Relaxed structures: Y2CuAgC

In Y2CuAgC, a fraction x of the Ag atoms was replaced by Li. Every composition used one cell of 10 atoms with 2 of these sites, and the atoms and the lattice relaxed.

Y2CuAgC (P4/mmm), relaxed in BEEF-vdW (VASP):
{"group": "P4/mmm", "cell": {"a": 4.977, "c": 3.9}, "sites": [["Ag", "1c", 0.5, 0.5, 0], ["C", "1b", 0, 0, 0.5], ["Cu", "1a", 0, 0, 0], ["Y", "2e", 0, 0.5, 0.5]]}

Y4Cu2LiAgC2 (I4/mmm), relaxed in PBEsol (our DFT code):
{"group": "I4/mmm", "cell": {"a": 6.963, "c": 7.588}, "sites": [["Ag", "2b", 0, 0, 0.5], ["C", "4d", 0, 0.5, 0.25], ["Cu", "4c", 0, 0.5, 0], ["Li", "2a", 0, 0, 0], ["Y", "8f", 0.25, 0.25, 0.25]]}

Y4Cu2LiAgC2 (I4/mmm), relaxed in BEEF-vdW (VASP):
{"group": "I4/mmm", "cell": {"a": 7.038, "c": 7.8}, "sites": [["Ag", "2b", 0, 0, 0.5], ["C", "4d", 0, 0.5, 0.25], ["Cu", "4c", 0, 0.5, 0], ["Li", "2a", 0, 0, 0], ["Y", "8f", 0.25, 0.25, 0.25]]}

Y4Cu2LiAgC2 (I4/mmm), relaxed in HSE06 (our DFT code):
{"group": "I4/mmm", "cell": {"a": 7.018, "c": 7.784}, "sites": [["Ag", "2b", 0, 0, 0.5], ["C", "4d", 0, 0.5, 0.25], ["Cu", "4c", 0, 0.5, 0], ["Li", "2a", 0, 0, 0], ["Y", "8f", 0.25, 0.25, 0.25]]}

Y2CuLiC (P4/mmm), relaxed in r2SCAN (our DFT code):
{"group": "P4/mmm", "cell": {"a": 4.98, "c": 3.857}, "sites": [["C", "1b", 0, 0, 0.5], ["Cu", "1a", 0, 0, 0], ["Li", "1c", 0.5, 0.5, 0], ["Y", "2e", 0, 0.5, 0.5]]}

Y2CuLiC (P4/mmm), relaxed in PBEsol (our DFT code):
{"group": "P4/mmm", "cell": {"a": 4.925, "c": 3.818}, "sites": [["C", "1b", 0, 0, 0.5], ["Cu", "1a", 0, 0, 0], ["Li", "1c", 0.5, 0.5, 0], ["Y", "2e", 0, 0.5, 0.5]]}

Y2CuLiC (P4/mmm), relaxed in BEEF-vdW (VASP):
{"group": "P4/mmm", "cell": {"a": 4.971, "c": 3.915}, "sites": [["C", "1b", 0, 0, 0.5], ["Cu", "1a", 0, 0, 0], ["Li", "1c", 0.5, 0.5, 0], ["Y", "2e", 0, 0.5, 0.5]]}

Y2CuLiC (P4/mmm), relaxed in HSE06 (our DFT code):
{"group": "P4/mmm", "cell": {"a": 4.961, "c": 3.924}, "sites": [["C", "1b", 0, 0, 0.5], ["Cu", "1a", 0, 0, 0], ["Li", "1c", 0.5, 0.5, 0], ["Y", "2e", 0, 0.5, 0.5]]}
